Relaxed structures: CuInTe2

In CuInTe2, one Te atom in 16 was replaced by S or Br. All runs used one cell of 32 atoms, in which the atoms and the lattice relaxed.

S substituting for Te in CuInTe2 (I-42d), 1 in 16, relaxed in r2SCAN:
32
Lattice="6.2005 6.1965 0.0022 -6.2005 6.1965 -0.0022 0.0044 6.1965 12.3632" pbc="T T T"
In -3.069 3.138 0.066
Cu -0.015 6.169 0.075
Te 1.329 4.578 1.608
Te -1.385 7.759 1.584
Te 4.907 7.76 1.601
Te 1.335 10.903 1.585
In 3.101 6.191 3.081
Cu -0.017 9.323 3.101
In -3.171 6.291 3.2
Cu 0.192 2.921 3.284
Te -1.524 4.445 4.612
S -4.649 7.842 4.635
Te 1.552 7.963 4.637
Te -1.573 10.641 4.659
Cu -3.288 9.117 5.987
In 0.074 12.488 6.072
In 0.003 6.191 6.192
Cu 3.12 9.323 6.172
Te -1.803 7.76 7.672
Te -4.426 10.775 7.663
Te 1.768 10.903 7.688
Te -1.712 13.956 7.687
In -0.028 9.335 9.205
Cu -3.082 12.366 9.196
Cu 3.091 12.432 9.289
In 0.021 15.492 9.298
Te 1.551 7.549 10.733
Te -1.546 11.074 10.817
Te 4.654 11.073 10.819
Te 1.557 13.745 10.904
Cu 0.017 6.236 12.347
In 3.087 9.295 12.339

S substituting for Te in CuInTe2 (I-42d), 1 in 16, relaxed in PBEsol:
32
Lattice="6.1511 6.144 0.0018 -6.1511 6.144 -0.0018 0.0037 6.144 12.2579" pbc="T T T"
In -3.045 3.111 0.068
Cu -0.015 6.111 0.077
Te 1.296 4.534 1.596
Te -1.352 7.695 1.567
Te 4.892 7.697 1.591
Te 1.305 10.813 1.574
In 3.076 6.137 3.053
Cu -0.018 9.245 3.076
In -3.143 6.242 3.174
Cu 0.19 2.896 3.261
Te -1.507 4.384 4.569
S -4.612 7.804 4.595
Te 1.539 7.916 4.597
Te -1.566 10.528 4.624
Cu -3.263 9.04 5.932
In 0.07 12.386 6.018
In 0.003 6.137 6.142
Cu 3.096 9.245 6.118
Te -1.814 7.697 7.603
Te -4.369 10.678 7.596
Te 1.774 10.813 7.621
Te -1.721 13.839 7.625
In -0.028 9.255 9.124
Cu -3.058 12.255 9.115
Cu 3.063 12.329 9.21
In 0.02 15.361 9.222
Te 1.539 7.462 10.637
Te -1.535 11 10.725
Te 4.617 11.005 10.727
Te 1.543 13.606 10.815
Cu 0.019 6.185 12.242
In 3.062 9.217 12.23

S substituting for Te in CuInTe2 (I-42d), 1 in 16, relaxed in r2SCAN+D3(BJ):
32
Lattice="6.1642 6.1596 0.0024 -6.1642 6.1596 -0.0024 0.0048 6.1596 12.2822" pbc="T T T"
In -3.05 3.121 0.068
Cu -0.015 6.131 0.078
Te 1.317 4.547 1.599
Te -1.375 7.714 1.574
Te 4.882 7.715 1.592
Te 1.325 10.841 1.575
In 3.082 6.154 3.059
Cu -0.017 9.269 3.081
In -3.15 6.253 3.18
Cu 0.19 2.903 3.265
Te -1.512 4.415 4.579
S -4.621 7.796 4.604
Te 1.543 7.919 4.606
Te -1.567 10.574 4.631
Cu -3.269 9.062 5.945
In 0.072 12.413 6.031
Cu 3.102 9.269 6.131
In 0.004 6.154 6.154
Te -1.797 7.715 7.62
Te -4.396 10.707 7.612
Te 1.761 10.841 7.637
Te -1.703 13.874 7.637
In -0.028 9.281 9.142
Cu -3.063 12.29 9.132
Cu 3.072 12.361 9.23
In 0.022 15.398 9.24
Te 1.542 7.501 10.657
Te -1.537 11.013 10.746
Te 4.627 11.011 10.749
Te 1.549 13.66 10.838
Cu 0.019 6.201 12.265
In 3.068 9.239 12.255

S substituting for Te in CuInTe2 (I-42d), 1 in 16, relaxed in HSE06:
32
Lattice="6.2115 6.2111 0.006 -6.2115 6.2111 -0.006 0.0119 6.2111 12.4256" pbc="T T T"
In -3.079 3.148 0.057
Cu -0.018 6.189 0.078
Te 1.359 4.594 1.618
Te -1.428 7.779 1.596
Te 4.877 7.783 1.606
Te 1.365 10.927 1.589
In 3.108 6.206 3.098
Cu -0.012 9.341 3.116
In -3.179 6.294 3.209
Cu 0.186 2.926 3.297
Te -1.531 4.493 4.637
S -4.654 7.805 4.655
Te 1.557 7.948 4.661
Te -1.566 10.704 4.679
Cu -3.282 9.138 6.019
In 0.082 12.505 6.108
In 0.006 6.206 6.224
Cu 3.127 9.341 6.206
Te -1.762 7.783 7.716
Te -4.456 10.805 7.699
Te 1.749 10.927 7.733
Te -1.669 13.99 7.72
Cu -3.078 12.401 9.238
In -0.018 9.359 9.259
Cu 3.106 12.464 9.341
In 0.029 15.531 9.34
Te 1.563 7.603 10.791
Te -1.542 11.073 10.871
Te 4.669 11.064 10.877
Te 1.564 13.814 10.956
Cu 0.021 6.253 12.406
In 3.097 9.32 12.408

Br substituting for Te in CuInTe2 (I-42d), 1 in 16, relaxed in r2SCAN:
32
Lattice="6.2551 6.2461 -0.0209 -6.2551 6.2461 0.0209 -0.0419 6.2461 12.5168" pbc="T T T"
In 3.132 9.356 -0.008
Cu 0.007 12.473 0.01
Te 1.369 4.665 1.542
Te -1.28 7.846 1.512
Te 4.906 7.78 1.559
Te 1.367 10.924 1.56
Cu -0.128 3.242 3.034
In 3.102 6.248 3.117
In -3.054 6.268 3.092
Cu 0.021 9.383 3.119
Te -1.566 4.449 4.745
Br -4.707 7.988 4.709
Te 1.548 8.013 4.689
Te -1.593 10.695 4.653
In -0.006 6.248 6.26
Cu 3.075 9.383 6.258
In -0.105 12.514 6.306
Cu -3.031 9.488 6.364
Te -1.81 7.78 7.818
Te 1.729 10.924 7.817
Te -4.528 10.911 7.856
Te -1.879 14.092 7.886
In -0.036 9.356 9.385
Cu -3.177 12.473 9.42
Cu 3.089 12.473 9.367
In -0.045 15.601 9.413
Te 4.655 11.146 10.937
Te 1.542 13.82 10.934
Te 1.512 7.574 10.96
Te -1.6 11.12 10.957
Cu -0.024 12.473 12.495
In -3.156 15.601 12.501

Br substituting for Te in CuInTe2 (I-42d), 1 in 16, relaxed in PBEsol:
32
Lattice="6.1971 6.1973 -0.0226 -6.1971 6.1973 0.0226 -0.0454 6.1973 12.3788" pbc="T T T"
In -3.082 3.09 0.026
Cu 0.005 12.386 0.009
Te 1.333 4.623 1.534
Te -1.257 7.785 1.498
Te 1.335 10.847 1.546
Te 4.898 7.729 1.555
Cu -0.045 3.157 3.072
In -3.018 6.212 3.067
In 3.077 6.204 3.075
Cu 0.016 9.315 3.087
Te 1.532 7.972 4.636
Te -1.591 10.587 4.604
Te -1.542 4.39 4.692
Br -4.665 7.993 4.659
In -0.012 6.204 6.197
Cu 3.049 9.315 6.186
Cu -3.088 9.355 6.223
In -0.114 12.41 6.228
Te -1.834 7.729 7.718
Te 1.73 10.847 7.727
Te -4.465 10.82 7.761
Te -1.876 13.982 7.797
In -0.05 9.287 9.269
Cu -3.149 12.372 9.306
Cu 3.059 12.386 9.263
In -0.039 15.483 9.315
Te 1.492 7.496 10.823
Te -1.589 11.059 10.837
Te 4.608 11.082 10.814
Te 1.528 13.694 10.829
In 3.058 9.286 12.337
Cu -0.029 12.372 12.368

Br substituting for Te in CuInTe2 (I-42d), 1 in 16, relaxed in r2SCAN+D3(BJ):
32
Lattice="6.215 6.2084 -0.0246 -6.215 6.2084 0.0246 -0.0495 6.2084 12.4225" pbc="T T T"
In 3.119 9.302 0.001
Cu 0.007 12.401 0.011
Te 1.357 4.63 1.533
Te -1.272 7.794 1.501
Te 4.886 7.734 1.555
Te 1.365 10.869 1.555
Cu -0.084 3.192 3.05
In -3.03 6.238 3.089
In 3.081 6.211 3.089
Cu 0.02 9.33 3.092
Te -1.592 10.622 4.617
Te -1.553 4.414 4.712
Br -4.68 7.986 4.677
Te 1.535 7.966 4.652
In -0.011 6.211 6.216
Cu 3.05 9.33 6.212
In -0.115 12.447 6.24
Cu -3.061 9.4 6.279
Te -1.816 7.734 7.749
Te 1.706 10.869 7.75
Te -4.502 10.839 7.797
Te -1.873 14.002 7.828
In -0.049 9.302 9.303
Cu -3.165 12.393 9.349
Cu 3.063 12.401 9.293
In -0.049 15.506 9.345
Te 1.491 7.527 10.868
Te -1.597 11.054 10.876
Te 4.618 11.08 10.851
Te 1.53 13.736 10.859
Cu -0.029 12.393 12.402
In -3.145 15.506 12.407

Br substituting for Te in CuInTe2 (I-42d), 1 in 16, relaxed in HSE06:
32
Lattice="6.2771 6.2509 -0.0279 -6.2771 6.2509 0.0279 -0.0557 6.2509 12.6272" pbc="T T T"
Cu 0.006 12.478 0.021
Te 1.421 4.678 1.543
Te -1.286 7.867 1.508
Te 4.869 7.78 1.557
Te 1.416 10.922 1.562
Cu -0.195 3.307 2.99
In -3.043 6.279 3.076
In 3.112 6.253 3.152
Cu 0.031 9.402 3.154
Te 1.548 7.983 4.728
Te -1.594 10.744 4.706
Te -1.587 4.494 4.778
Br -4.729 7.761 4.756
In -0.015 6.253 6.304
Cu 3.065 9.402 6.303
In -0.137 12.53 6.408
Cu -2.986 9.558 6.495
Te -1.772 7.78 7.9
Te -4.602 10.929 7.941
Te 1.681 10.922 7.894
Te -1.894 14.118 7.976
Cu 3.091 12.478 9.436
In -0.037 9.356 9.486
Cu -3.214 12.488 9.528
In -0.072 15.618 9.495
Te 4.659 11.129 11.028
Te 1.537 13.868 11.002
Te 1.504 7.617 11.082
Te -1.618 11.09 11.056
Cu -0.022 12.488 12.584
In -3.164 15.618 12.616
In 3.078 15.607 12.597
